PdIn2 (I4/mcm)

PdIn2 was modelled from AgIn2 (I4/mcm) by replacing Ag by Pd.

Method
We optimised the atoms and lattice with plane-wave r2SCAN in our DFT code, keeping the symmetry. For comparison we relaxed it with the hybrid HSE06 (our DFT code), PBEsol (our DFT code) and the machine-learned potential SevenNet-l3i5.

Computing times, on virtual CPUs of a shared AMD EPYC server
Method | k-points | One run
r2SCAN (our DFT code) | 8×8×8 | 34 s on 1 CPU
r2SCAN (VASP) | 8×8×8 | not given
PBEsol (our DFT code) | 8×8×8 | 25 s on 1 CPU
r2SCAN+rVV10 (VASP) | 8×8×8 | not given
TM (VASP) | 8×8×8 | not given
HSE06 (our DFT code) | 7×7×7 | 2.5 min on 6 CPUs
HSE12 (our DFT code) | 7×7×7 | 2.6 min on 6 CPUs
SevenNet-l3i5 | n/a | under 1 s on 1 CPU
One run is the wall time to compute the 6-atom cell from scratch, at fixed geometry with those k-points, plus any analysis of its bands, orbitals and charges, which differs between methods.

HSE06 tends to make a metal's bands too wide and its moments too large, so a GGA is often nearer to measurement. The density of states is a broadened average over interpolated bands, and can be 20% or more from the value at the Fermi level itself.

Structure
data_PdIn2
_symmetry_space_group_name_H-M 'I4/mcm'
_symmetry_Int_Tables_number 140
_cell_length_a 6.565
_cell_length_b 6.565
_cell_length_c 5.715
_cell_angle_alpha 90
_cell_angle_beta 90
_cell_angle_gamma 90
loop_
_atom_site_label
_atom_site_fract_x
_atom_site_fract_y
_atom_site_fract_z
Pd1 0 0 0.25
In1 0.3325 0.1675 0

Properties
Property | r2SCAN | HSE06 | PBEsol | SevenNet-l3i5
Formation energy (eV/atom) | −0.439 | −0.526 | −0.418 | −0.411
Volume per atom (Å³) | 20.53 | 20.65 | 20.04 | 20.97
Bulk modulus (GPa) | n/a | 83 | 92 | 66
Density of states at E_F (states/eV per atom) | 0.35 | 0.32 | 0.37 | n/a
Highest phonon at Γ (cm⁻¹) | 196 | 192 | 207 | 166

It has no band gap in r2SCAN. It has none in HSE06 or HSE12 either. With 10×10×10 k-points in place of 8×8×8, r2SCAN gives a density of states at E_F of 0.39 states/eV per atom.

Stability
At 0 K, r2SCAN finds no imaginary vibration at the zone centre.